Crystal record: CsCaI2Br (Pmmm)

This crystal was built from CsPbI2Br (P21/m) by replacing Pb by Ca.

We optimised the atoms and lattice with plane-wave PBEsol in VASP, keeping the symmetry. We then ran the hybrid HSE06@PBE (GPAW) on the result. For comparison we relaxed it with the machine-learned potential PET-MAD-S 1.6.

Computing times, on virtual CPUs of a shared server
Method | k-points | One run
PBEsol (VASP) | 6×5×3 | not given
HSE06@PBE (GPAW) | 3×3×2 | 39 s on 2 CPUs
PET-MAD-S 1.6 | n/a | under 1 s on 1 CPU
One run is the wall time to compute the 5-atom cell from scratch, at fixed geometry with those k-points, plus any analysis of its bands, orbitals and charges, which differs between methods.

Spin-orbit coupling is left out of the properties listed below, though the crystal holds I. The formation energy's elemental references include the Br2 molecule and the I2 molecule.

The crystal is orthorhombic (Pmmm). Its primitive cell in POSCAR format:
CsCaI2Br
1.0
-4.4702 0 -0.0828
0.1028 0 -5.5466
0 -8.2439 0
Br I Cs Ca
1 2 1 1
Direct
0.5 0.5 0
0 0 0.266
0 0 0.734
0.5 0.5 0.5
0.5 0 0

Ca has 2 Br at 2.77 and 4 I at 3.13 Å.

At 0 K, PET-MAD-S 1.6 finds it unstable, with imaginary vibration in a supercell of 40 atoms (down to 26i cm⁻¹).

Property | PBEsol | HSE06@PBE | PET-MAD-S 1.6
Band gap (eV) | 3.55 | 4.77 | n/a
Formation energy (eV/atom) | −1.873 | n/a | −2.091
Volume per atom (Å³) | 40.89 | n/a | 42.53
Bulk modulus (GPa) | 17 | n/a | 16
Shear modulus (GPa) | 7 | n/a | 7

In PBEsol the gap is direct; the valence edge is mainly I p; the conduction edge is mainly Ca d.